Crystal record: Mg2Cd2Hg4TeSe7 (I4mm)

Mg2Cd2Hg4TeSe7 was built from MgCdHg2S4 (P4mm; itself made from CdS by substitution) by replacing S by Te, then replacing 87.5% of the Te by Se in an ordered pattern.

How was it computed?
Structure relaxed by r2SCAN in the program VASP. Relaxed separately: PBEsol (VASP) and the machine-learned potential PET-OMat-S.

Computing times, on virtual CPUs of a shared AMD EPYC server
Method | k-points | One run
r2SCAN (VASP) | 5×5×5 | 3.4 min on 6 CPUs
PBEsol (VASP) | 5×5×5 | 3.7 min on 2 CPUs
mBEEF (VASP) | 5×5×5 | 8 min on 2 CPUs
PET-OMat-S | n/a | under 1 s on 1 CPU
One run is the wall time to compute the 16-atom cell from scratch, at fixed geometry with those k-points, plus any analysis of its bands, orbitals and charges, which differs between methods.

A machine-learned potential finds that this structure, once disturbed, distorts and gains at least 7 meV per atom. The density of states is a broadened average over interpolated bands, and can be 20% or more from the value at the Fermi level itself.

Where are the atoms?
The crystal is tetragonal (I4mm). Its primitive cell in extended XYZ format, in Å:
16
Lattice="-4.0218 4.0218 0 -4.0218 -4.0218 0 4.0218 0 11.6892" pbc="T T T"
Mg 0 0 0.049
Mg -4.022 0 0.049
Se 0 0 8.86
Se -4.022 0 8.86
Se -2.011 -2.011 5.739
Se -2.011 2.011 5.831
Se 0 0 2.813
Se -4.022 0 2.813
Se -2.011 -2.011 0.052
Te -2.011 -2.011 11.684
Cd -2.011 -2.011 2.858
Cd -2.011 2.011 3.034
Hg -2.011 -2.011 8.652
Hg -2.011 2.011 8.882
Hg 0 0 5.824
Hg -4.022 0 5.824

What does the calculation predict?
Method | Formation energy (eV/atom) | Volume per atom (Å³) | Bulk modulus (GPa) | Density of states within 0.4 eV of E_F (states/eV per atom)
r2SCAN | −0.493 | 23.63 | n/a | 0.33
PBEsol | −0.405 | 22.93 | n/a | 0.35
PET-OMat-S | −0.385 | 24.33 | 50 | n/a

It has no band gap in r2SCAN, and the states at the Fermi level are mainly Se p.

What is known of its stability?
At 0 K, PET-OMat-S finds it unstable, with imaginary vibration in a supercell of 64 atoms (down to 104i cm⁻¹).